Relaxed structures: TaMo6

Films of TaMo6 were cut with (0001) or (10-11) faces. Each has the bulk's composition, and bare surfaces. Indices refer to the conventional cell of the ordered crystal (R-3m). On the cubic axes of the simpler crystal in which Mo and Ta aren't told apart, (0001) is of the type {111} and (10-11) is of the type {433}. The in-plane lattice was held at the bulk's, and all atoms relaxed.

The (10-11) surface of TaMo6 (R-3m), 7.6 Å film, relaxed in r2SCAN (VASP):
14
Lattice="6.9142 -0.001 0 -1.4559 4.2452 0 0 0 20.0176" pbc="T T F"
Mo 3.277 3.496 6.757
Mo 0.411 0.141 7.18
Mo 2.91 0.998 7.642
Ta 5.459 1.872 8.072
Mo 1.12 2.756 8.594
Mo 3.618 3.613 9.192
Mo 0.718 0.246 9.702
Mo 3.285 1.127 10.316
Mo 5.843 2.004 10.826
Mo 1.428 2.862 11.424
Ta 4.003 3.745 11.946
Mo 1.094 0.375 12.376
Mo 3.592 1.232 12.837
Mo 6.185 2.121 13.261

The (10-11) surface of TaMo6 (R-3m), 7.6 Å film, relaxed in PBEsol (GPAW):
14
Lattice="6.8617 0 0 -1.4442 4.2112 0 0 0 20.0176" pbc="T T F"
Mo 3.26 3.471 6.778
Mo 0.406 0.139 7.199
Mo 2.886 0.99 7.656
Ta 5.419 1.859 8.083
Mo 1.111 2.734 8.605
Mo 3.593 3.586 9.204
Mo 0.716 0.246 9.71
Mo 3.257 1.117 10.308
Mo 5.797 1.988 10.814
Mo 1.418 2.84 11.412
Ta 3.971 3.715 11.935
Mo 1.087 0.373 12.362
Mo 3.568 1.224 12.818
Mo 6.131 2.102 13.239
